Computed properties of Mg2Cu3PtZn6 (Imm2)

Mg2Cu3PtZn6 was derived from MgPd2Zn3 (P6/mmm) by replacing Pd by Pt, then replacing 75% of the Pt by Cu in an ordered pattern.

How was it computed?
Structure relaxed by r2SCAN in a DFT program. Relaxed separately: the hybrid HSEsol and the machine-learned potential SevenNet-l3i5.

Computing times, on virtual CPUs of a shared AMD EPYC server
Method | k-points | One run
r2SCAN | 7×7×7 | 2.8 min on 1 CPU
r2SCAN+SOC | 7×7×7 | 2.2 min on 4 CPUs
HSEsol | 7×7×7 | 91 s on 12 CPUs
SevenNet-l3i5 | n/a | under 1 s on 1 CPU
One run is the wall time to compute the 12-atom cell from scratch, at fixed geometry with those k-points, plus any analysis of its bands, orbitals and charges, which differs between methods.

HSEsol tends to make a metal's bands too wide and its moments too large, so a GGA is often nearer to measurement. HSEsol is HSE06's screened hybrid on PBEsol in place of PBE. The density of states is a broadened average over interpolated bands, and can be 20% or more from the value at the Fermi level itself.

What does the calculation predict?
Formation energy (eV/atom): r2SCAN gives −0.221, SevenNet-l3i5 gives −0.235
Volume per atom (Å³): r2SCAN gives 15.07, HSEsol gives 15.09, SevenNet-l3i5 gives 15.69
Density of states within 0.4 eV of E_F (states/eV per atom): r2SCAN gives 0.33, HSEsol gives 0.29

It has no band gap in r2SCAN. It has none in HSEsol either.

What is known of its stability?
At 0 K, r2SCAN finds no imaginary vibration at the zone centre, though PBEsol in a DFT program finds a vibration that is very soft or unstable.

Where are the atoms?
{"space_group": "Imm2 (No. 44)", "abc_angstrom": [4.984, 8.368, 8.67], "angles": [90, 90, 90], "sites": [["Mg", "2a", 0, 0, 0.0048], ["Mg", "2b", 0.5, 0, 0.4957], ["Zn", "8e", 0.2485, 0.2548, 0.2503], ["Zn", "4d", 0, 0.2467, 0.499], ["Cu", "2b", 0, 0.5, 0.3303], ["Cu", "2a", 0, 0, 0.3363], ["Cu", "2a", 0, 0, 0.666], ["Pt", "2b", 0.5, 0, 0.1675]]}